Relaxed structures: Ti8Si5Ge3

A uniaxial stress strained Ti8Si5Ge3 along [010]. Positive strain is tensile. Indices refer to the conventional cell of the ordered crystal (Pm). The atoms and the rest of the lattice relaxed, so that the only stress is the imposed one.

Ti8Si5Ge3 (Pm), relaxed in PBE (VASP):
{"group": "Pm", "cell": {"a": 7.449, "b": 3.531, "c": 9.649, "beta": 101.14}, "sites": [["Ge", "1a", 0.833, 0, 0.7338], ["Ge", "1b", 0.1678, 0.5, 0.0667], ["Ge", "1b", 0.6653, 0.5, 0.0647], ["Si", "1a", 0.228, 0, 0.3123], ["Si", "1a", 0.332, 0, 0.7291], ["Si", "1a", 0.723, 0, 0.2919], ["Si", "1b", 0.282, 0.5, 0.5287], ["Si", "1b", 0.773, 0.5, 0.4922], ["Ti", "1a", 0.0285, 0, 0.5262], ["Ti", "1a", 0.4005, 0, 0.0039], ["Ti", "1a", 0.5343, 0, 0.5263], ["Ti", "1a", 0.9033, 0, 0.0109], ["Ti", "1b", 0.1025, 0.5, 0.7858], ["Ti", "1b", 0.4657, 0.5, 0.2735], ["Ti", "1b", 0.5898, 0.5, 0.7858], ["Ti", "1b", 0.9714, 0.5, 0.2741]]}

Ti8Si5Ge3 (Pm), relaxed in PBEsol (CP2K):
{"group": "Pm", "cell": {"a": 7.413, "b": 3.514, "c": 9.588, "beta": 101.14}, "sites": [["Ge", "1a", 0.8334, 0, 0.7348], ["Ge", "1b", 0.168, 0.5, 0.0663], ["Ge", "1b", 0.6648, 0.5, 0.0641], ["Si", "1a", 0.2272, 0, 0.3094], ["Si", "1a", 0.332, 0, 0.729], ["Si", "1a", 0.7233, 0, 0.293], ["Si", "1b", 0.2814, 0.5, 0.5267], ["Si", "1b", 0.774, 0.5, 0.4959], ["Ti", "1a", 0.0289, 0, 0.5256], ["Ti", "1a", 0.4005, 0, 0.0031], ["Ti", "1a", 0.5336, 0, 0.5256], ["Ti", "1a", 0.9033, 0, 0.0114], ["Ti", "1b", 0.1034, 0.5, 0.7859], ["Ti", "1b", 0.4663, 0.5, 0.2747], ["Ti", "1b", 0.5888, 0.5, 0.7855], ["Ti", "1b", 0.9711, 0.5, 0.2749]]}

Ti8Si5Ge3 (Pm), +1% uniaxial strain along [010], relaxed in PBE (VASP):
{"group": "Pm", "cell": {"a": 7.421, "b": 3.568, "c": 9.618, "beta": 101.15}, "sites": [["Ge", "1a", 0.8332, 0, 0.7345], ["Ge", "1b", 0.1677, 0.5, 0.066], ["Ge", "1b", 0.6652, 0.5, 0.0645], ["Si", "1a", 0.227, 0, 0.3084], ["Si", "1a", 0.332, 0, 0.7292], ["Si", "1a", 0.7234, 0, 0.2934], ["Si", "1b", 0.2818, 0.5, 0.5281], ["Si", "1b", 0.7737, 0.5, 0.4952], ["Ti", "1a", 0.029, 0, 0.5256], ["Ti", "1a", 0.4009, 0, 0.0048], ["Ti", "1a", 0.5335, 0, 0.5256], ["Ti", "1a", 0.9034, 0, 0.0121], ["Ti", "1b", 0.1021, 0.5, 0.7846], ["Ti", "1b", 0.4662, 0.5, 0.2743], ["Ti", "1b", 0.5896, 0.5, 0.7847], ["Ti", "1b", 0.9713, 0.5, 0.275]]}

Ti8Si5Ge3 (Pm), +1% uniaxial strain along [010], relaxed in PBEsol (CP2K):
{"group": "Pm", "cell": {"a": 7.385, "b": 3.549, "c": 9.559, "beta": 101.15}, "sites": [["Ge", "1a", 0.8335, 0, 0.7354], ["Ge", "1b", 0.1678, 0.5, 0.0656], ["Ge", "1b", 0.6648, 0.5, 0.064], ["Si", "1a", 0.2264, 0, 0.3063], ["Si", "1a", 0.332, 0, 0.7292], ["Si", "1a", 0.7234, 0, 0.2937], ["Si", "1b", 0.2814, 0.5, 0.5265], ["Si", "1b", 0.7744, 0.5, 0.4979], ["Ti", "1a", 0.0292, 0, 0.525], ["Ti", "1a", 0.4009, 0, 0.004], ["Ti", "1a", 0.533, 0, 0.525], ["Ti", "1a", 0.9035, 0, 0.0127], ["Ti", "1b", 0.103, 0.5, 0.7848], ["Ti", "1b", 0.4667, 0.5, 0.2755], ["Ti", "1b", 0.5887, 0.5, 0.7846], ["Ti", "1b", 0.9712, 0.5, 0.2759]]}

Ti8Si5Ge3 (Pm), +2% uniaxial strain along [010], relaxed in PBE (VASP):
{"group": "Pm", "cell": {"a": 7.46, "b": 3.603, "c": 9.417, "beta": 101.38}, "sites": [["Ge", "1a", 0.8337, 0, 0.7345], ["Ge", "1b", 0.167, 0.5, 0.0661], ["Ge", "1b", 0.665, 0.5, 0.0659], ["Si", "1a", 0.2212, 0, 0.2847], ["Si", "1a", 0.3325, 0, 0.7292], ["Si", "1a", 0.7221, 0, 0.2889], ["Si", "1b", 0.2833, 0.5, 0.5327], ["Si", "1b", 0.7781, 0.5, 0.5114], ["Ti", "1a", 0.0312, 0, 0.5197], ["Ti", "1a", 0.4028, 0, 0.011], ["Ti", "1a", 0.5288, 0, 0.5191], ["Ti", "1a", 0.9036, 0, 0.0186], ["Ti", "1b", 0.102, 0.5, 0.7807], ["Ti", "1b", 0.4693, 0.5, 0.2812], ["Ti", "1b", 0.5885, 0.5, 0.7807], ["Ti", "1b", 0.9711, 0.5, 0.2816]]}

Ti8Si5Ge3 (Pm), +2% uniaxial strain along [010], relaxed in PBEsol (CP2K):
{"group": "Pm", "cell": {"a": 7.388, "b": 3.584, "c": 9.455, "beta": 101.27}, "sites": [["Ge", "1a", 0.8337, 0, 0.7362], ["Ge", "1b", 0.1675, 0.5, 0.065], ["Ge", "1b", 0.6648, 0.5, 0.0643], ["Si", "1a", 0.2237, 0, 0.2949], ["Si", "1a", 0.3321, 0, 0.7292], ["Si", "1a", 0.7232, 0, 0.293], ["Si", "1b", 0.2816, 0.5, 0.5275], ["Si", "1b", 0.7765, 0.5, 0.5059], ["Ti", "1a", 0.03, 0, 0.5222], ["Ti", "1a", 0.4019, 0, 0.0073], ["Ti", "1a", 0.5307, 0, 0.5218], ["Ti", "1a", 0.9039, 0, 0.0164], ["Ti", "1b", 0.1025, 0.5, 0.7822], ["Ti", "1b", 0.4683, 0.5, 0.2789], ["Ti", "1b", 0.5882, 0.5, 0.7821], ["Ti", "1b", 0.9713, 0.5, 0.2793]]}

Ti8Si5Ge3 (Pm), +3% uniaxial strain along [010], relaxed in PBE (VASP):
{"group": "Pm", "cell": {"a": 7.425, "b": 3.638, "c": 9.393, "beta": 101.3}, "sites": [["Ge", "1a", 0.8342, 0, 0.7347], ["Ge", "1b", 0.1662, 0.5, 0.0653], ["Ge", "1b", 0.6644, 0.5, 0.0659], ["Si", "1a", 0.2201, 0, 0.2814], ["Si", "1a", 0.3331, 0, 0.7296], ["Si", "1a", 0.7216, 0, 0.2881], ["Si", "1b", 0.2842, 0.5, 0.5343], ["Si", "1b", 0.7788, 0.5, 0.5129], ["Ti", "1a", 0.0319, 0, 0.5188], ["Ti", "1a", 0.4026, 0, 0.012], ["Ti", "1a", 0.5286, 0, 0.5182], ["Ti", "1a", 0.9031, 0, 0.0195], ["Ti", "1b", 0.1023, 0.5, 0.78], ["Ti", "1b", 0.4689, 0.5, 0.2825], ["Ti", "1b", 0.5888, 0.5, 0.7803], ["Ti", "1b", 0.9712, 0.5, 0.2826]]}

Ti8Si5Ge3 (Pm), +3% uniaxial strain along [010], relaxed in PBEsol (CP2K):
{"group": "Pm", "cell": {"a": 7.373, "b": 3.619, "c": 9.378, "beta": 101.3}, "sites": [["Ge", "1a", 0.8342, 0, 0.7364], ["Ge", "1b", 0.1667, 0.5, 0.0644], ["Ge", "1b", 0.6644, 0.5, 0.0646], ["Si", "1a", 0.2217, 0, 0.2865], ["Si", "1a", 0.3326, 0, 0.7297], ["Si", "1a", 0.7222, 0, 0.2895], ["Si", "1b", 0.2828, 0.5, 0.5309], ["Si", "1b", 0.778, 0.5, 0.5111], ["Ti", "1a", 0.0307, 0, 0.5194], ["Ti", "1a", 0.4024, 0, 0.01], ["Ti", "1a", 0.5292, 0, 0.5189], ["Ti", "1a", 0.9038, 0, 0.019], ["Ti", "1b", 0.1025, 0.5, 0.7806], ["Ti", "1b", 0.469, 0.5, 0.282], ["Ti", "1b", 0.588, 0.5, 0.7807], ["Ti", "1b", 0.9717, 0.5, 0.2822]]}

Ti8Si5Ge3 (Pm), +3% uniaxial strain along [010], other dimensions held, relaxed in PBE (VASP):
{"group": "Pm", "cell": {"a": 7.45, "b": 3.638, "c": 9.644, "beta": 101.17}, "sites": [["Ge", "1a", 0.8333, 0, 0.7357], ["Ge", "1b", 0.1675, 0.5, 0.0647], ["Ge", "1b", 0.6651, 0.5, 0.0636], ["Si", "1a", 0.2266, 0, 0.3063], ["Si", "1a", 0.332, 0, 0.7299], ["Si", "1a", 0.7237, 0, 0.2943], ["Si", "1b", 0.282, 0.5, 0.5291], ["Si", "1b", 0.7737, 0.5, 0.4958], ["Ti", "1a", 0.0291, 0, 0.5253], ["Ti", "1a", 0.4016, 0, 0.0062], ["Ti", "1a", 0.533, 0, 0.5252], ["Ti", "1a", 0.9038, 0, 0.014], ["Ti", "1b", 0.1014, 0.5, 0.7826], ["Ti", "1b", 0.4663, 0.5, 0.2747], ["Ti", "1b", 0.589, 0.5, 0.7828], ["Ti", "1b", 0.9717, 0.5, 0.2757]]}

Ti8Si5Ge3 (Pm), +3% uniaxial strain along [010], other dimensions held, relaxed in PBEsol (CP2K):
{"group": "Pm", "cell": {"a": 7.412, "b": 3.619, "c": 9.589, "beta": 101.1}, "sites": [["Ge", "1a", 0.8337, 0, 0.7365], ["Ge", "1b", 0.1675, 0.5, 0.0643], ["Ge", "1b", 0.6646, 0.5, 0.0632], ["Si", "1a", 0.2258, 0, 0.3037], ["Si", "1a", 0.3322, 0, 0.7299], ["Si", "1a", 0.7236, 0, 0.2941], ["Si", "1b", 0.2817, 0.5, 0.5276], ["Si", "1b", 0.7747, 0.5, 0.4989], ["Ti", "1a", 0.0294, 0, 0.5245], ["Ti", "1a", 0.4014, 0, 0.0056], ["Ti", "1a", 0.5325, 0, 0.5244], ["Ti", "1a", 0.9039, 0, 0.0146], ["Ti", "1b", 0.1025, 0.5, 0.783], ["Ti", "1b", 0.4668, 0.5, 0.2762], ["Ti", "1b", 0.5882, 0.5, 0.783], ["Ti", "1b", 0.9715, 0.5, 0.2766]]}
